Crystal record: CaMg2Au2 (I4/mmm)

The starting structure is a calculated one from the Open Quantum Materials Database.

How was it computed?
r2SCAN: meta-GGA DFT (our DFT code), gave the structure
HSE06: hybrid DFT (our DFT code), relaxed for itself

Computing times, on virtual CPUs of a shared AMD EPYC server
Method | k-points | One run
r2SCAN (our DFT code) | 9×9×9 | 45 s on 1 CPU
SCAN (VASP) | 9×9×9 | not given
rMS-RPBEl (VASP) | 9×9×9 | not given
HSE06 (our DFT code) | 7×7×7 | 68 s on 4 CPUs
One run is the wall time to compute the 5-atom cell from scratch, at fixed geometry with those k-points, plus any analysis of its bands, orbitals and charges, which differs between methods.

The plasma energy is the unscreened one, from the bands' slopes on the Fermi surface, which was sampled on a fine grid of its own, and not on the k-mesh. It is not the plasmon's energy, which is shifted by transitions between bands. Among metals that have been measured, Drude fits to optical data mostly come within 10% of such values for simple and noble metals. They are up to about 40% lower for transition metals and their compounds, and lower still for strongly correlated ones. The mean over directions is a root mean square. Spin-orbit coupling can matter with Au: in tests on metals with 5d elements, it lowered the plasma energy by 5% typically and 17% at most. The resistivity is only the part that phonons cause in a perfect, ordered crystal, by the Boltzmann equation with harmonic phonons and no thermal expansion. In tests, half of 74 compounds measured 1.1 to 2 times r2SCAN's value, or 1.2 to 2.1 times PBEsol's, in part from their defects. A quarter measured more, carbides often several times as much, and a few about a third less than was computed. Spin-orbit coupling is left out, and can matter with Au: in tests with Ta, W, Re, Ir and Pt, leaving it out put the resistivity 4 to 36% low. The mean over directions is the inverse of the mean conductivity, and is near a polycrystal's value. HSE06 tends to make a metal's bands too wide and its moments too large, so a GGA is often nearer to measurement.

What does the calculation predict?
Property | Method and value
Formation energy (eV/atom) | r2SCAN gives −0.648, HSE06 gives −0.596
Volume per atom (Å³) | r2SCAN gives 22.23, HSE06 gives 22.67
Resistivity from phonons at 300 K (mean over directions), in μΩ cm | r2SCAN gives 8.99
Drude plasma energy (mean over directions), in eV | r2SCAN gives 6.10

It has no band gap in r2SCAN. It has none in HSE06 either. SCAN in the program VASP disagrees on the formation energy, giving −0.822 eV/atom.

What is known of its stability?
At 0 K, r2SCAN finds no imaginary vibration in a supercell of 135 atoms.

Where are the atoms?
The crystal is tetragonal (I4/mmm). Its primitive cell in fractional coordinates:
a, b, c = 4.236, 4.236, 6.879 Å; α, β, γ = 107.93°, 107.93°, 90°
Mg 0.75 0.25 0.5
Mg 0.25 0.75 0.5
Ca 0 0 0
Au 0.6107 0.6107 0.2213
Au 0.3893 0.3893 0.7787